GaB3N3P (P3m1)

GaB3N3P was built from AlB3N3P (P3m1; itself made from BN by substitution) by replacing Al by Ga.

How was it computed?
The geometry is from PBE+D3(BJ) (VASP, 520 eV cutoff) under symmetry constraints. Single-point runs followed with G0W0@PBE (VASP). Values from the machine-learned potential PET-OMAD-S+D3(BJ) follow a separate relaxation.

Computing times, on virtual CPUs of a shared server
Method | k-points | One run
PBE+D3(BJ) (VASP) | 16×16×3 | not given
TPSS (VASP) | 16×16×3 | not given
HSE06@PBE (GPAW) | 6×6×1 | 90 s on 2 CPUs
G0W0@PBE (VASP) | 5×5×1 | not given
PET-OMAD-S+D3(BJ) | n/a | under 1 s on 1 CPU
One run is the wall time to compute the 8-atom cell from scratch, at fixed geometry with those k-points, plus any analysis of its bands, orbitals and charges, which differs between methods.

A machine-learned potential finds that this structure, once disturbed, distorts and gains at least 640 meV per atom. The G0W0@PBE k-mesh misses a band edge, which was reached by a step of 0.26 eV along the PBE+D3(BJ) bands. The formation energy's elemental references include orthorhombic P.

Where are the atoms?
Trigonal, P3m1 (No. 156), with a = 2.865 Å, c = 12.439 Å
B 1a (0, 0, 0.0074), 1b (1/3, 2/3, 0.2618), 1a (0, 0, 0.5105)
N 1b (1/3, 2/3, 0.0045), 1c (2/3, 1/3, 0.2530), 1c (2/3, 1/3, 0.7255)
Ga 1b (1/3, 2/3, 0.7691)
P 1b (1/3, 2/3, 0.4681)

Ga has 3 N at 1.74 Å.

What is known of its stability?
At 0 K, PET-OMAD-S+D3(BJ) finds it unstable, with imaginary vibration at the zone centre (down to 39i cm⁻¹). In PBE+D3(BJ) it is unstable against its elements.

What does the calculation predict?
Property | Method and value
Band gap (eV) | PBE+D3(BJ) gives 0.29, G0W0@PBE gives 1.27
Formation energy (eV/atom) | PBE+D3(BJ) gives 0.101, PET-OMAD-S+D3(BJ) gives 0.039
Volume per atom (Å³) | PBE+D3(BJ) gives 11.05, PET-OMAD-S+D3(BJ) gives 9.92